Relaxed structures: Hf2NbTe2

In Hf2NbTe2, every Hf atom was replaced by Ti, Zr or Sn. Each began in the structure of Hf2NbTe2, and the atoms and the lattice relaxed within its symmetry.

Hf2NbTe2 (I4/mmm), relaxed in rVV10 (our DFT code):
{"group": "I4/mmm", "cell": {"a": 3.683, "c": 18.325}, "sites": [["Hf", "4e", 0, 0, 0.4134], ["Nb", "2a", 0, 0, 0], ["Te", "4e", 0, 0, 0.1653]]}

Hf2NbTe2 (I4/mmm), relaxed in LDA (VASP):
{"group": "I4/mmm", "cell": {"a": 3.599, "c": 17.465}, "sites": [["Hf", "4e", 0, 0, 0.4107], ["Nb", "2a", 0, 0, 0], ["Te", "4e", 0, 0, 0.1684]]}

Hf2NbTe2 (I4/mmm), relaxed in vdW-DF2 (VASP):
{"group": "I4/mmm", "cell": {"a": 3.745, "c": 19.272}, "sites": [["Hf", "4e", 0, 0, 0.4173], ["Nb", "2a", 0, 0, 0], ["Te", "4e", 0, 0, 0.1596]]}

Hf2NbTe2 (I4/mmm), relaxed in r2SCAN+D3(BJ) (our DFT code):
{"group": "I4/mmm", "cell": {"a": 3.642, "c": 17.986}, "sites": [["Hf", "4e", 0, 0, 0.412], ["Nb", "2a", 0, 0, 0], ["Te", "4e", 0, 0, 0.1652]]}

Hf2NbTe2 (I4/mmm), relaxed in HSE06+D3(BJ) (our DFT code):
{"group": "I4/mmm", "cell": {"a": 3.595, "c": 16.962}, "sites": [["Hf", "4e", 0, 0, 0.4063], ["Nb", "2a", 0, 0, 0], ["Te", "4e", 0, 0, 0.1734]]}

Hf2NbTe2 (I4/mmm), relaxed in optB88-vdW (CP2K):
{"group": "I4/mmm", "cell": {"a": 3.678, "c": 18.555}, "sites": [["Hf", "4e", 0, 0, 0.4149], ["Nb", "2a", 0, 0, 0], ["Te", "4e", 0, 0, 0.1628]]}

Ti2NbTe2 (I4/mmm), relaxed in vdW-DF2 (VASP):
{"group": "I4/mmm", "cell": {"a": 3.594, "c": 19.051}, "sites": [["Nb", "2a", 0, 0, 0], ["Te", "4e", 0, 0, 0.1563], ["Ti", "4e", 0, 0, 0.4195]]}

Ti2NbTe2 (I4/mmm), relaxed in r2SCAN+D3(BJ) (our DFT code):
{"group": "I4/mmm", "cell": {"a": 3.487, "c": 17.821}, "sites": [["Nb", "2a", 0, 0, 0], ["Te", "4e", 0, 0, 0.1621], ["Ti", "4e", 0, 0, 0.4147]]}

Ti2NbTe2 (I4/mmm), relaxed in HSE06+D3(BJ) (our DFT code):
{"group": "I4/mmm", "cell": {"a": 3.421, "c": 16.792}, "sites": [["Nb", "2a", 0, 0, 0], ["Te", "4e", 0, 0, 0.17], ["Ti", "4e", 0, 0, 0.4094]]}

Zr2NbTe2 (I4/mmm), relaxed in vdW-DF2 (VASP):
{"group": "I4/mmm", "cell": {"a": 3.786, "c": 19.22}, "sites": [["Nb", "2a", 0, 0, 0], ["Te", "4e", 0, 0, 0.1598], ["Zr", "4e", 0, 0, 0.4147]]}

Zr2NbTe2 (I4/mmm), relaxed in r2SCAN+D3(BJ) (our DFT code):
{"group": "I4/mmm", "cell": {"a": 3.685, "c": 17.854}, "sites": [["Nb", "2a", 0, 0, 0], ["Te", "4e", 0, 0, 0.1662], ["Zr", "4e", 0, 0, 0.4089]]}

Zr2NbTe2 (I4/mmm), relaxed in HSE06+D3(BJ) (our DFT code):
{"group": "I4/mmm", "cell": {"a": 3.623, "c": 16.791}, "sites": [["Nb", "2a", 0, 0, 0], ["Te", "4e", 0, 0, 0.1746], ["Zr", "4e", 0, 0, 0.4031]]}

Sn2NbTe2 (I4/mmm), relaxed in LDA (VASP):
{"group": "I4/mmm", "cell": {"a": 3.682, "c": 17.742}, "sites": [["Nb", "2a", 0, 0, 0], ["Sn", "4e", 0, 0, 0.4185], ["Te", "4e", 0, 0, 0.1705]]}

Sn2NbTe2 (I4/mmm), relaxed in vdW-DF2 (VASP):
{"group": "I4/mmm", "cell": {"a": 3.939, "c": 19.204}, "sites": [["Nb", "2a", 0, 0, 0], ["Sn", "4e", 0, 0, 0.422], ["Te", "4e", 0, 0, 0.1629]]}

Sn2NbTe2 (I4/mmm), relaxed in r2SCAN+D3(BJ) (our DFT code):
{"group": "I4/mmm", "cell": {"a": 3.722, "c": 18.101}, "sites": [["Nb", "2a", 0, 0, 0], ["Sn", "4e", 0, 0, 0.4192], ["Te", "4e", 0, 0, 0.167]]}

Sn2NbTe2 (I4/mmm), relaxed in HSE06+D3(BJ) (our DFT code):
{"group": "I4/mmm", "cell": {"a": 3.631, "c": 17.409}, "sites": [["Nb", "2a", 0, 0, 0], ["Sn", "4e", 0, 0, 0.4168], ["Te", "4e", 0, 0, 0.174]]}

Sn2NbTe2 (I4/mmm), relaxed in optB88-vdW (CP2K):
{"group": "I4/mmm", "cell": {"a": 3.852, "c": 18.494}, "sites": [["Nb", "2a", 0, 0, 0], ["Sn", "4e", 0, 0, 0.4203], ["Te", "4e", 0, 0, 0.1657]]}

Ti2NbTe2 (I4/mmm), held on the lattice of Hf2NbTe2, relaxed in rVV10 (our DFT code):
{"group": "I4/mmm", "cell": {"a": 3.683, "c": 18.323}, "sites": [["Nb", "2a", 0, 0, 0], ["Te", "4e", 0, 0, 0.1579], ["Ti", "4e", 0, 0, 0.4172]]}

Ti2NbTe2 (I4/mmm), held on the lattice of Hf2NbTe2, relaxed in vdW-DF2 (VASP):
{"group": "I4/mmm", "cell": {"a": 3.745, "c": 19.281}, "sites": [["Nb", "2a", 0, 0, 0], ["Te", "4e", 0, 0, 0.152], ["Ti", "4e", 0, 0, 0.4208]]}

Ti2NbTe2 (I4/mmm), held on the lattice of Hf2NbTe2, relaxed in r2SCAN+D3(BJ) (our DFT code):
{"group": "I4/mmm", "cell": {"a": 3.642, "c": 17.986}, "sites": [["Nb", "2a", 0, 0, 0], ["Te", "4e", 0, 0, 0.1582], ["Ti", "4e", 0, 0, 0.4156]]}

Ti2NbTe2 (I4/mmm), held on the lattice of Hf2NbTe2, relaxed in HSE06+D3(BJ) (our DFT code):
{"group": "I4/mmm", "cell": {"a": 3.595, "c": 16.962}, "sites": [["Nb", "2a", 0, 0, 0], ["Te", "4e", 0, 0, 0.1658], ["Ti", "4e", 0, 0, 0.4109]]}
